Computed properties of Cr2Ru3Al (P4/mmm)

The starting structure is a calculated one from the Alexandria database (agm005775423).

VASP relaxed the cell in r2SCAN, with PBE PAW potentials (Al, Cr, Ru_pv), a 450 eV cutoff, Gaussian smearing of 0.1 eV. A copy was also relaxed with PBEsol (GPAW) and the machine-learned potential SevenNet-l3i5.

Computing times, on virtual CPUs of a shared Intel Xeon server
Method | k-points | One run
r2SCAN (VASP) | 13×13×4 | not given
r2SCAN (GPAW) | 13×13×4 | 3.1 min on 8 CPUs
PBEsol (GPAW) | 13×13×4 | 87 s on 8 CPUs
OFR2 (VASP) | 13×13×4 | not given
SevenNet-l3i5 | n/a | under 1 s on 1 CPU
PBEsol+DMFT (w2dynamics) | 16×16×6 | not given
One run is the wall time to compute the 6-atom cell from scratch, at fixed geometry with those k-points, plus any analysis of its bands, orbitals and charges, which differs between methods. DMFT's k-points and times are for primitive cells, which can have fewer atoms, and one run covers its bands and all the iterations of its loop.

r2SCAN tends to overstate a metal's moments. The density of states is a broadened average over interpolated bands, and can be 20% or more from the value at the Fermi level itself. Bulk Cr2Ru3Al was computed with parallel spins. At its relaxed geometry under PBEsol, one antiparallel start ends about 70 meV per magnetic atom higher, and no other order was tried. That test may not hold for r2SCAN, which finds much larger moments. The k-mesh alone can make changes of about 3% in the density of states, so its trend here is hardly resolved.

The crystal is tetragonal (P4/mmm). Its primitive cell in POSCAR format:
Cr2Ru3Al
1.0
2.9573 0 0
0 2.9573 0
0 0 9.0596
Al Cr Ru
1 2 3
Direct
0 0 0.5
0 0 0.1705
0 0 0.8295
0.5 0.5 0
0.5 0.5 0.3312
0.5 0.5 0.6688

Property | r2SCAN | PBEsol | SevenNet-l3i5
Formation energy (eV/atom) | −0.177 | n/a | −0.273
Spin moment per atom (μB) | 0.56 | 0.49 | n/a
Volume per atom (Å³) | 13.21 | 12.83 | 13.38
Bulk modulus (GPa) | n/a | n/a | 204
Density of states at E_F (states/eV per atom) | 0.89 | 0.91 | n/a

It has no band gap in r2SCAN, and the states at the Fermi level are mainly Cr d and Ru d. Dynamical mean-field theory (PBEsol+DMFT in w2dynamics; U = 4.5 eV and J = 0.7 eV on Cr d; U = 4.7 eV and J = 0.62 eV on Ru d) describes the paramagnet at 600 K. Such results depend on U and J. The paramagnet is a metal whose quasiparticles are damped, so its mass enhancement is rough. It has a mass enhancement of 2.1 and unscreened d moments of up to 1.4 μB.

At 0 K, SevenNet-l3i5 finds no imaginary vibration in a supercell of 24 atoms.